Relaxed structures: ZnIn2Se4

In ZnIn2Se4, every In atom was replaced by Al or Ga. Each began in the structure of ZnIn2Se4, and the atoms and the lattice relaxed within its symmetry.

ZnIn2Se4 (I-4), relaxed in PBE (VASP):
{"group": "I-4", "cell": {"a": 5.812, "c": 11.773}, "sites": [["In", "2b", 0, 0, 0.5], ["In", "2d", 0, 0.5, 0.75], ["Se", "8g", 0.2183, 0.2613, 0.1304], ["Zn", "2a", 0, 0, 0]]}

ZnIn2Se4 (I-4), relaxed in PBE+D3(BJ) (Quantum ESPRESSO):
{"group": "I-4", "cell": {"a": 5.686, "c": 11.51}, "sites": [["In", "2b", 0, 0, 0.5], ["In", "2d", 0, 0.5, 0.75], ["Se", "8g", 0.2098, 0.2686, 0.1336], ["Zn", "2a", 0, 0, 0]]}

ZnGa2Se4 (I-4), relaxed in PBE+D3(BJ) (Quantum ESPRESSO):
{"group": "I-4", "cell": {"a": 5.515, "c": 10.895}, "sites": [["Ga", "2b", 0, 0, 0.5], ["Ga", "2d", 0, 0.5, 0.75], ["Se", "8g", 0.2294, 0.7346, 0.3649], ["Zn", "2a", 0, 0, 0]]}

ZnGa2Se4 (I-4), held on the lattice of ZnIn2Se4, relaxed in PBE (VASP):
{"group": "I-4", "cell": {"a": 5.812, "c": 11.773}, "sites": [["Ga", "2b", 0, 0, 0.5], ["Ga", "2d", 0, 0.5, 0.75], ["Se", "8g", 0.2451, 0.2465, 0.6268], ["Zn", "2a", 0, 0, 0]]}
